Relaxed structures: HfPTe

One point defect at a time was put into HfPTe: Te vacancy; Hf vacancy; P interstitial. The perfect cell has 30 atoms. Its lattice was held, and the atoms relaxed.

HfPTe (C2/m), relaxed in r2SCAN:
{"group": "C2/m", "cell": {"a": 6.741, "b": 13.131, "c": 3.658, "beta": 122.87}, "sites": [["Hf", "4g", 0, 0.3781, 0], ["P", "4i", 0.1975, 0.5, 0.6981], ["Te", "4h", 0, 0.2021, 0.5]]}

HfPTe (C2/m), relaxed in PBEsol:
{"group": "C2/m", "cell": {"a": 6.598, "b": 13.057, "c": 3.604, "beta": 123.11}, "sites": [["Hf", "4g", 0, 0.3787, 0], ["P", "4i", 0.205, 0.5, 0.7055], ["Te", "4h", 0, 0.2017, 0.5]]}

A neutral Te vacancy in HfPTe (C2/m), 30-atom cell, relaxed in r2SCAN:
{"group": "C2", "cell": {"a": 12.349, "b": 13.131, "c": 9.251, "beta": 114.97}, "sites": [["Hf", "2a", 0, 0.1787, 0], ["Hf", "2a", 0, 0.4214, 0], ["Hf", "4c", 0.102, 0.6771, 0.4018], ["Hf", "4c", 0.1055, 0.9161, 0.3946], ["Hf", "4c", 0.2001, 0.4233, 0.8029], ["Hf", "4c", 0.2122, 0.1799, 0.8217], ["P", "4c", 0.0252, 0.2981, 0.7813], ["P", "4c", 0.0788, 0.8009, 0.618], ["P", "4c", 0.1189, 0.8, 0.1783], ["P", "4c", 0.1789, 0.3026, 0.0228], ["P", "4c", 0.2189, 0.2964, 0.588], ["Te", "2b", 0, 0.5031, 0.5], ["Te", "4c", 0.096, 0.597, 0.8926], ["Te", "4c", 0.0965, 0.0059, 0.8907], ["Te", "4c", 0.1943, 0.0969, 0.3032], ["Te", "4c", 0.2068, 0.5052, 0.3062]]}

A neutral Te vacancy in HfPTe (C2/m), 30-atom cell, relaxed in PBEsol:
{"group": "C2", "cell": {"a": 12.142, "b": 13.057, "c": 9.082, "beta": 115.44}, "sites": [["Hf", "2a", 0, 0.1791, 0], ["Hf", "2a", 0, 0.4211, 0], ["Hf", "4c", 0.1011, 0.6784, 0.4016], ["Hf", "4c", 0.1045, 0.917, 0.3961], ["Hf", "4c", 0.2008, 0.4226, 0.8032], ["Hf", "4c", 0.2092, 0.1797, 0.8155], ["P", "4c", 0.0214, 0.2987, 0.7768], ["P", "4c", 0.0816, 0.8008, 0.6226], ["P", "4c", 0.1162, 0.7999, 0.1743], ["P", "4c", 0.1819, 0.3017, 0.0262], ["P", "4c", 0.2165, 0.2973, 0.5824], ["Te", "2b", 0, 0.502, 0.5], ["Te", "4c", 0.0968, 0.0044, 0.892], ["Te", "4c", 0.0968, 0.5978, 0.894], ["Te", "4c", 0.1952, 0.0976, 0.303], ["Te", "4c", 0.2049, 0.5037, 0.3049]]}

A neutral Hf vacancy in HfPTe (C2/m), 30-atom cell, relaxed in r2SCAN:
{"group": "C2", "cell": {"a": 12.349, "b": 13.131, "c": 9.251, "beta": 114.97}, "sites": [["Hf", "2b", 0, 0.7851, 0.5], ["Hf", "4c", 0.0968, 0.2776, 0.9003], ["Hf", "4c", 0.0989, 0.5234, 0.8999], ["Hf", "4c", 0.2021, 0.0219, 0.3021], ["Hf", "4c", 0.2108, 0.7723, 0.2943], ["P", "4c", 0.0292, 0.9012, 0.2911], ["P", "4c", 0.0788, 0.4012, 0.1189], ["P", "4c", 0.1194, 0.4002, 0.6807], ["P", "4c", 0.1819, 0.8981, 0.5193], ["P", "4c", 0.223, 0.9004, 0.0826], ["Te", "2a", 0, 0.1007, 0], ["Te", "2a", 0, 0.7026, 0], ["Te", "4c", 0.0997, 0.1997, 0.4035], ["Te", "4c", 0.0998, 0.6035, 0.3993], ["Te", "4c", 0.1975, 0.0962, 0.8035], ["Te", "4c", 0.2, 0.6994, 0.798]]}

A neutral Hf vacancy in HfPTe (C2/m), 30-atom cell, relaxed in PBEsol:
{"group": "C2", "cell": {"a": 12.142, "b": 13.057, "c": 9.082, "beta": 115.44}, "sites": [["Hf", "2b", 0, 0.7857, 0.5], ["Hf", "4c", 0.0976, 0.2775, 0.8995], ["Hf", "4c", 0.099, 0.5221, 0.9004], ["Hf", "4c", 0.2027, 0.0212, 0.3011], ["Hf", "4c", 0.2085, 0.7747, 0.2964], ["P", "4c", 0.0247, 0.9036, 0.2883], ["P", "4c", 0.0821, 0.4002, 0.1235], ["P", "4c", 0.1158, 0.4, 0.6761], ["P", "4c", 0.1846, 0.8998, 0.5251], ["P", "4c", 0.2201, 0.9, 0.0783], ["Te", "2a", 0, 0.0998, 0], ["Te", "2a", 0, 0.7026, 0], ["Te", "4c", 0.0986, 0.1985, 0.4039], ["Te", "4c", 0.0994, 0.6032, 0.3997], ["Te", "4c", 0.1964, 0.0948, 0.7988], ["Te", "4c", 0.2, 0.6996, 0.7992]]}

A neutral P interstitial in HfPTe (C2/m), 30-atom cell, relaxed in r2SCAN:
{"group": "C2/m", "cell": {"a": 12.349, "b": 13.131, "c": 9.251, "beta": 114.97}, "sites": [["Hf", "4g", 0, 0.1215, 0], ["Hf", "8j", 0.1007, 0.3797, 0.3969], ["Hf", "8j", 0.2085, 0.1228, 0.8115], ["P", "2c", 0, 0, 0.5], ["P", "4i", 0.0272, 0, 0.7858], ["P", "4i", 0.0802, 0.5, 0.6182], ["P", "4i", 0.1097, 0.5, 0.1653], ["P", "4i", 0.1849, 0, 0.029], ["P", "4i", 0.2222, 0, 0.5918], ["Te", "4h", 0, 0.2076, 0.5], ["Te", "8j", 0.0984, 0.2962, 0.8979], ["Te", "8j", 0.1998, 0.2017, 0.2998]]}

A neutral P interstitial in HfPTe (C2/m), 30-atom cell, relaxed in PBEsol:
{"group": "C2/m", "cell": {"a": 12.142, "b": 13.057, "c": 9.082, "beta": 115.44}, "sites": [["Hf", "4g", 0, 0.1206, 0], ["Hf", "8j", 0.1001, 0.3809, 0.3962], ["Hf", "8j", 0.207, 0.1218, 0.8093], ["P", "2c", 0, 0, 0.5], ["P", "4i", 0.0244, 0, 0.7831], ["P", "4i", 0.0844, 0.5, 0.6247], ["P", "4i", 0.105, 0.5, 0.1564], ["P", "4i", 0.1902, 0, 0.0363], ["P", "4i", 0.2197, 0, 0.5858], ["Te", "4h", 0, 0.209, 0.5], ["Te", "8j", 0.0985, 0.2967, 0.8982], ["Te", "8j", 0.2, 0.2012, 0.3003]]}
